Magnetic moments of Cr4CdSb3O12 (Im-3)

The starting structure is that of CaCu3Ti4O12 (Im-3), with Ti replaced by Cr, Ca replaced by Cd, and Cu replaced by Sb.

Method
VASP relaxed the atoms and the lattice in PBE+U, with PBE PAW potentials (O, Cr_pv, Cd, Sb), a 520 eV cutoff, Gaussian smearing of 0.05 eV, U = 3.7 eV on Cr d and 4×4×4 k-points along the computed cell's own vectors. r2SCAN was run once at that geometry, with no U, from the same starting spins. Its potential for Cr has the 3p shell in the core. The spins are collinear and spin–orbit coupling is left out, so no moment has an orbital part. An atom's moment is the part within a sphere round it, so the atoms' moments needn't add up to the cell's. In a test, such moments on V to Ni lay typically 0.2 to 0.4 μB from measured ordered moments. In a test, a search of spin orders like the one below ended with antiparallel spins for three in four known antiferromagnets, and with parallel ones for seven in eight ferromagnets.

Computing times, on virtual CPUs of a shared server
Method | k-points | Work | Runs | Total CPU time
PBE+U (VASP) | 4×4×4 | 1 cell of 20 atoms, relaxed | 5 | 70 min
r2SCAN (VASP) | 4×4×4 | 1 cell of 20 atoms, fixed geometry | 1 | 13 min
A total includes any relaxation, mostly from another method's geometry, and further runs for band edges, spin states, other properties or references, whose cells and meshes can differ.

A machine-learned potential finds that the relaxed structure, once disturbed, distorts and gains about 65 meV per atom or more. In a metal, r2SCAN tends to overstate moments. The PBE+U formation energy is against the pure elements, each relaxed by the same method but with no U on Cr. It includes the fitted corrections of Wang et al. (2021) that the Materials Project uses: −0.687 eV for each O and −1.999 eV for each Cr. In a test on known compounds, such values lay typically 0.05 eV per atom from measured enthalpies, and over 0.18 in one case of ten. It doesn't show whether the crystal is stable against other compounds.

Structure
The crystal is cubic, Im-3 (No. 204), with a = 7.753 Å. These and the sites are of the conventional cell, and the computed one has 20 atoms.

Element | Site | Position | Spin moment in PBE+U (μB) | Spin moment in r2SCAN (μB)
O | 24g | 0, 0.2963, 0.2016 | −0.06 | −0.04
Cr | 8c | 1/4, 1/4, 1/4 | 2.88 | 2.78
Cd | 2a | 0, 0, 0 | 0.02 | 0.02
Sb | 6b | 0, 0, 1/2 | −0.04 | −0.02

Results
Property | Method and value
Net spin moment of the 20-atom cell | PBE+U gives 11.00 μB, r2SCAN gives 10.99 μB
Formation energy | PBE+U gives −1.820 eV/atom
Volume | PBE+U gives 11.65 Å³ per atom

In PBE+U the state given has parallel spins, and no gap or one of under 0.1 eV. Its spins started with sizes of 4 μB on Cr. The crystal was first relaxed from a start with parallel spins, and two other patterns of signs were then tried at that geometry. The first state is the one given. The nearest other had antiparallel spins that don't cancel, with a net moment of 5.05 μB for this cell, and lay 14 meV per atom of Cr above it. An order that wasn't tried may lie lower. The relaxation kept the symmetry of the atoms and their starting spins. Any distortions of under 0.02 Å were then averaged out.